Computed properties of Zn3Ga2Sn3N8 (P-4)

The starting structure is that of GaAl3N4 (P-43m), with Al replaced by equal parts of Zn and Sn in one ordered arrangement.

We optimised the atoms and lattice with plane-wave r2SCAN in our DFT code, keeping the symmetry. For comparison we relaxed it with PBEsol (our DFT code), the machine-learned potential PET-MAD-S 1.6+D3(BJ) and the hybrid HSE06 (our DFT code).

Computing times, on virtual CPUs of a shared AMD EPYC server
Method | k-points | One run
r2SCAN (our DFT code) | 5×5×3 | 58 s on 1 CPU
r2SCAN (VASP) | 5×5×3 | not given
PBEsol (our DFT code) | 5×5×3 | 40 s on 1 CPU
r2SCAN+SOC (our DFT code) | 5×5×3 | 63 s on 2 CPUs
HSE06 (our DFT code) | 3×3×2 | 68 s on 1 CPU
PET-MAD-S 1.6+D3(BJ) | n/a | under 1 s on 1 CPU
One run is the wall time to compute the 16-atom cell from scratch, at fixed geometry with those k-points, plus any analysis of its bands, orbitals and charges, which differs between methods. Semilocal runs correct the energies, forces and stresses of HSE06 (our DFT code) for a coarse k-mesh, and a single run's time leaves them out.

Formation energy (eV/atom): r2SCAN gives −0.184, PBEsol gives −0.148, PET-MAD-S 1.6+D3(BJ) gives −0.274, HSE06 gives −0.073
Bulk modulus (GPa): PBEsol gives 156, PET-MAD-S 1.6+D3(BJ) gives 158
Shear modulus (GPa): PBEsol gives 72, PET-MAD-S 1.6+D3(BJ) gives 76

At 0 K, PBEsol finds no imaginary vibration at the zone centre.

The crystal is tetragonal (P-4). Its primitive cell in extended XYZ format, in Å:
16
Lattice="0 -4.7023 0 4.7023 0 0 0 0 9.3746" pbc="T T T"
N 3.564 -1.127 3.543
N 1.138 -3.575 3.543
N 1.119 -1.161 1.116
N 3.584 -3.541 1.116
N 3.541 -1.119 8.258
N 1.161 -3.584 8.258
N 1.127 -1.138 5.831
N 3.575 -3.564 5.831
Zn 0 -2.351 2.245
Zn 2.351 -2.351 0
Zn 2.351 0 7.13
Ga 0 0 0
Ga 0 0 4.687
Sn 2.351 0 2.226
Sn 0 -2.351 7.148
Sn 2.351 -2.351 4.687

Zn has 4 N at 1.99 to 2.12 Å; Ga has 4 N at 1.96 to 1.97 Å; Sn has 4 N at 2.02 to 2.12 Å.